Sc4WMn5 (P4/mmm)

This crystal was derived from Ti4WMn5 (P4/mmm) by replacing Ti by Sc.

Method
We optimised the atoms and lattice with plane-wave PBEsol, keeping the symmetry. For comparison we relaxed it with the machine-learned potential PET-OMat-S.

Computing times, on virtual CPUs of a shared AMD EPYC server
Method | k-points | One run
PBEsol | 10×10×2 | 58 s on 1 CPU
r2SCAN | 10×10×2 | 80 s on 1 CPU
PET-OMat-S | n/a | under 1 s on 1 CPU
PBEsol+DMFT (w2dynamics) | 12×12×2 | not given
One run is the wall time to compute the 10-atom cell from scratch, at fixed geometry with those k-points, plus any analysis of its bands, orbitals and charges, which differs between methods. DMFT's k-points and times are for primitive cells, which can have fewer atoms, and one run covers its bands and all the iterations of its loop.

A machine-learned potential finds that this structure, once disturbed, distorts and gains at least 17 meV per atom. The formation energy's elemental references include antiferromagnetic fcc Mn. The spins were started parallel, and another order may lie lower.

Properties
Formation energy (eV/atom): PBEsol gives 0.091, PET-OMat-S gives 0.039
Spin moment per atom (μB): PBEsol gives 0.51
Volume per atom (Å³): PBEsol gives 14.99, PET-OMat-S gives 15.40
Bulk modulus (GPa): PBEsol gives 116, PET-OMat-S gives 76

It has no band gap in PBEsol, and the states at the Fermi level are mainly Mn d. The hybrid HSE06 in a DFT program has no result, as its electronic state failed the program's own checks. The hybrid HISS in a DFT program has no result, as its electronic state failed the program's own checks. Dynamical mean-field theory (PBEsol+DMFT in w2dynamics; U = 6 eV and J = 0.76 eV on Mn d) describes the paramagnet at 600 K. Such results depend on U and J. The paramagnet is a metal whose carriers scatter strongly off the large moments of Mn, so no mass enhancement is given. It has unscreened d moments of up to 2.3 μB.

Stability
At 0 K, PBEsol finds no imaginary vibration at the zone centre, though PET-OMat-S finds it unstable, with imaginary vibration in a supercell of 40 atoms (down to 80i cm⁻¹). In PBEsol it is unstable against its elements.

Structure
data_Sc4WMn5
_symmetry_space_group_name_H-M 'P4/mmm'
_symmetry_Int_Tables_number 123
_cell_length_a 3.049
_cell_length_b 3.049
_cell_length_c 16.127
_cell_angle_alpha 90
_cell_angle_beta 90
_cell_angle_gamma 90
loop_
_atom_site_label
_atom_site_fract_x
_atom_site_fract_y
_atom_site_fract_z
Sc1 0 0 0.1898
Sc2 0 0 0.398
Mn1 0.5 0.5 0.5
Mn2 0.5 0.5 0.0854
Mn3 0.5 0.5 0.295
W1 0 0 0